Computed properties of Y3Ir2Zn (P4/mmm)

This crystal was derived from Y3Ir2Au (P4/mmm) by replacing Au by Zn.

The geometry is from r2SCAN (500 eV cutoff) under symmetry constraints. Values from the hybrid HSE06 follow a separate relaxation.

Computing times, on virtual CPUs of a shared AMD EPYC server
Method | k-points | One run
r2SCAN | 11×11×4 | 44 s on 1 CPU
r2SCAN+D3(BJ)-ATM | 11×11×4 | 31 s on 1 CPU
HSE06 | 9×9×3 | 66 s on 4 CPUs
One run is the wall time to compute the 6-atom cell from scratch, at fixed geometry with those k-points, plus any analysis of its bands, orbitals and charges, which differs between methods.

The plasma energy is the unscreened one, from the bands' slopes on the Fermi surface, which was sampled on a fine grid of its own, and not on the k-mesh. It is not the plasmon's energy, which is shifted by transitions between bands. Among metals that have been measured, Drude fits to optical data mostly come within 10% of such values for simple and noble metals. They are up to about 40% lower for transition metals and their compounds, and lower still for strongly correlated ones. The mean over directions is a root mean square. Spin-orbit coupling can matter with Ir: in tests on metals with 5d elements, it lowered the plasma energy by 5% typically and 17% at most. The resistivity is only the part that phonons cause in a perfect, ordered crystal, by the Boltzmann equation with harmonic phonons and no thermal expansion. In tests, half of 74 compounds measured 1.1 to 2 times r2SCAN's value, or 1.2 to 2.1 times PBEsol's, in part from their defects. A quarter measured more, carbides often several times as much, and a few about a third less than was computed. Spin-orbit coupling is left out, and can matter with Ir: in tests with Ta, W, Re, Ir and Pt, leaving it out put the resistivity 4 to 36% low. The mean over directions is the inverse of the mean conductivity, and is near a polycrystal's value. HSE06 tends to make a metal's bands too wide and its moments too large, so a GGA is often nearer to measurement. A review of the runs doubts the resistivity from phonons at 300 K (mean over directions) and Drude plasma energy (mean over directions) from r2SCAN and PBEsol, as the k-mesh, or the interpolation on it, may be too coarse.

Formation energy (eV/atom): r2SCAN gives −0.746, HSE06 gives −0.780
Volume per atom (Å³): r2SCAN gives 20.75, HSE06 gives 20.78
Resistivity from phonons at 300 K (mean over directions), in μΩ cm: r2SCAN gives 15.8
Drude plasma energy (mean over directions), in eV: r2SCAN gives 4.99

It has no band gap in r2SCAN, and the states at the Fermi level are mainly Y d and Ir d. It has none in HSE06 either.

At 0 K, r2SCAN finds no imaginary vibration in a supercell of 192 atoms, though PBEsol in a DFT program finds it unstable against strain.

The crystal is tetragonal (P4/mmm). Its primitive cell in POSCAR format:
Y3Ir2Zn
1.0
3.4405 0 0
0 3.4405 0
0 0 10.5189
Y Ir Zn
3 2 1
Direct
0 0 0
0 0 0.3225
0 0 0.6775
0.5 0.5 0.1644
0.5 0.5 0.8356
0.5 0.5 0.5